Computed properties of TiMnFe4 (F-43m)

The starting structure is a calculated one from the Alexandria database (agm001186299).

How was it computed?
We optimised the atoms and lattice with plane-wave PBEsol in VASP, keeping the symmetry. For comparison we relaxed it with the machine-learned potential SevenNet-0.

Computing times, on virtual CPUs of a shared Intel Xeon server
Method | k-points | One run
PBEsol (VASP) | 9×9×9 | not given
r2SCAN (Quantum ESPRESSO) | 9×9×9 | 6.3 min on 16 CPUs
MS0 (VASP) | 9×9×9 | not given
SevenNet-0 | n/a | under 1 s on 1 CPU
PBEsol+DMFT (w2dynamics) | 8×8×8 | not given
One run is the wall time to compute the 6-atom cell from scratch, at fixed geometry with those k-points, plus any analysis of its bands, orbitals and charges, which differs between methods. DMFT's k-points and times are for primitive cells, which can have fewer atoms, and one run covers its bands and all the iterations of its loop.

The formation energy's elemental references include antiferromagnetic fcc Mn. The density of states is a broadened average over interpolated bands, and can be 20% or more from the value at the Fermi level itself. The spins were started parallel, and another order may lie lower.

Where are the atoms?
The crystal is cubic (F-43m). Its primitive cell in extended XYZ format, in Å:
6
Lattice="3.2944 -2.3295 -2.3295 0 0 -4.659 3.2944 2.3295 -2.3295" pbc="T T T"
Ti 0 0 0
Mn 4.942 0 -6.988
Fe 2.474 0 -5.819
Fe 4.115 1.16 -4.659
Fe 2.474 0 -3.499
Fe 4.115 -1.16 -4.659

What does the calculation predict?
Property | PBEsol | SevenNet-0
Formation energy (eV/atom) | −0.132 | −0.173
Spin moment per atom (μB) | 1.60 | n/a
Volume per atom (Å³) | 11.92 | 12.43
Bulk modulus (GPa) | n/a | 106
Density of states at E_F (states/eV per atom) | 0.85 | n/a

It has no band gap in PBEsol, and the states at the Fermi level are mainly Fe d. Dynamical mean-field theory (PBEsol+DMFT in w2dynamics; U = 6.6 eV and J = 0.82 eV on Fe d; U = 6 eV and J = 0.76 eV on Mn d; U = 3.7 eV and J = 0.57 eV on Ti d) describes the paramagnet at 600 K. Such results depend on U and J. The paramagnet is a metal whose carriers scatter off the localised d electrons of Mn, so no mass enhancement is given. It has unscreened d moments of up to 3.3 μB.

What is known of its stability?
At 0 K, SevenNet-0 finds no imaginary vibration in a supercell of 48 atoms.